Relaxed structures: YPdAl5

One point defect at a time was put into YPdAl5: Al vacancy (12-fold site); Pd-on-Al antisite (12-fold site); Pd vacancy. The perfect cell has 28 atoms. Its lattice was held, and the atoms relaxed.

A neutral Al vacancy (12-fold site) in YPdAl5 (P4/mmm), 28-atom cell, relaxed in r2SCAN:
{"group": "I4/mmm", "cell": {"a": 8.61, "c": 13.753}, "sites": [["Al", "2b", 0, 0, 0.5], ["Al", "4c", 0, 0.5, 0], ["Al", "16n", 0, 0.2464, 0.1506], ["Al", "16n", 0, 0.2511, 0.3509], ["Pd", "8f", 0.25, 0.25, 0.25], ["Y", "8h", 0.2492, 0.2492, 0]]}

A neutral Al vacancy (12-fold site) in YPdAl5 (P4/mmm), 28-atom cell, relaxed in PBEsol:
{"group": "I4/mmm", "cell": {"a": 8.569, "c": 13.708}, "sites": [["Al", "2a", 0, 0, 0], ["Al", "4c", 0, 0.5, 0], ["Al", "16n", 0, 0.245, 0.3505], ["Al", "16n", 0, 0.2514, 0.1492], ["Pd", "8f", 0.25, 0.25, 0.25], ["Y", "8h", 0.25, 0.25, 0.5]]}

A neutral Pd-on-Al antisite (12-fold site) in YPdAl5 (P4/mmm), 28-atom cell, relaxed in r2SCAN:
{"group": "I4/mmm", "cell": {"a": 8.61, "c": 13.753}, "sites": [["Al", "2b", 0, 0, 0.5], ["Al", "4c", 0, 0.5, 0], ["Al", "16n", 0, 0.2386, 0.1456], ["Al", "16n", 0, 0.2551, 0.3481], ["Pd", "2a", 0, 0, 0], ["Pd", "8f", 0.25, 0.25, 0.25], ["Y", "8h", 0.244, 0.244, 0.5]]}

A neutral Pd-on-Al antisite (12-fold site) in YPdAl5 (P4/mmm), 28-atom cell, relaxed in PBEsol:
{"group": "I4/mmm", "cell": {"a": 8.569, "c": 13.708}, "sites": [["Al", "2a", 0, 0, 0], ["Al", "4c", 0, 0.5, 0], ["Al", "16n", 0, 0.2381, 0.3551], ["Al", "16n", 0, 0.2552, 0.1517], ["Pd", "2b", 0, 0, 0.5], ["Pd", "8f", 0.25, 0.25, 0.25], ["Y", "8h", 0.2439, 0.2439, 0]]}

A neutral Pd vacancy in YPdAl5 (P4/mmm), 28-atom cell, relaxed in r2SCAN:
{"group": "I4/mmm", "cell": {"a": 8.61, "c": 13.753}, "sites": [["Al", "8f", 0.25, 0.25, 0.25], ["Al", "16n", 0, 0.2376, 0.097], ["Al", "16n", 0, 0.252, 0.3996], ["Pd", "2b", 0, 0, 0.5], ["Pd", "4c", 0, 0.5, 0], ["Y", "4d", 0, 0.5, 0.25], ["Y", "4e", 0, 0, 0.2531]]}

A neutral Pd vacancy in YPdAl5 (P4/mmm), 28-atom cell, relaxed in PBEsol:
{"group": "I4/mmm", "cell": {"a": 8.569, "c": 13.708}, "sites": [["Al", "8f", 0.25, 0.25, 0.25], ["Al", "16n", 0, 0.2378, 0.0973], ["Al", "16n", 0, 0.2521, 0.3992], ["Pd", "2b", 0, 0, 0.5], ["Pd", "4c", 0, 0.5, 0], ["Y", "4d", 0, 0.5, 0.25], ["Y", "4e", 0, 0, 0.2529]]}
